Mn4O5 (Cmcm)

Mn4O5 was modelled from Fe4O5 (Cmcm) by replacing Fe by Mn.

We optimised the atoms and lattice with plane-wave PBE, keeping the symmetry. For comparison we relaxed it with the machine-learned potential MACE-MPA-0.

Computing times, on virtual CPUs of a shared Intel Xeon (Granite Rapids) server
Method | k-points | One run
PBE | 12×12×3 | 2 min on 8 CPUs
r2SCAN | 12×12×3 | 3 min on 16 CPUs
HSE06 | 7×7×2 | 3.4 min on 16 CPUs
MACE-MPA-0 | n/a | under 1 s on 1 CPU
One run is the wall time to compute the 18-atom cell from scratch, at fixed geometry with those k-points, plus any analysis of its bands, orbitals and charges, which differs between methods.

A machine-learned potential finds that this structure, once disturbed, distorts and gains at least 20 meV per atom. The density of states is a broadened average over interpolated bands, and can be 20% or more from the value at the Fermi level itself. The formation energy's elemental references include antiferromagnetic fcc Mn. Bulk Mn4O5 was computed with parallel spins. At its relaxed geometry under PBE, the lower of two antiparallel starts ends about 50 meV per magnetic atom lower, so the moment, gap and stability given are not the ground state's.

The crystal is orthorhombic (Cmcm). Its primitive cell in fractional coordinates:
a, b, c = 5.194, 5.194, 12.584 Å; α, β, γ = 90°, 90°, 146.54°
O 0.8279 0.1721 0.25
O 0.1721 0.8279 0.75
O 0.6382 0.3618 0.9565
O 0.3618 0.6382 0.0435
O 0.6382 0.3618 0.5435
O 0.3618 0.6382 0.4565
O 0.9152 0.0848 0.8604
O 0.0848 0.9152 0.1396
O 0.9152 0.0848 0.6396
O 0.0848 0.9152 0.3604
Mn 0 0 0.5
Mn 0 0 0
Mn 0.7347 0.2653 0.3889
Mn 0.2653 0.7347 0.6111
Mn 0.7347 0.2653 0.1111
Mn 0.2653 0.7347 0.8889
Mn 0.4793 0.5207 0.25
Mn 0.5207 0.4793 0.75

At 0 K, MACE-MPA-0 finds it unstable, with imaginary vibration at the zone centre (down to 182i cm⁻¹).

Formation energy (eV/atom): PBE gives −1.442
Spin moment per atom (μB): PBE gives 1.93
Volume per atom (Å³): PBE gives 10.40, MACE-MPA-0 gives 11.07
Density of states within 0.4 eV of E_F (states/eV per atom): PBE gives 0.44

It has no band gap in PBE, and the states at the Fermi level are mainly Mn d and O p.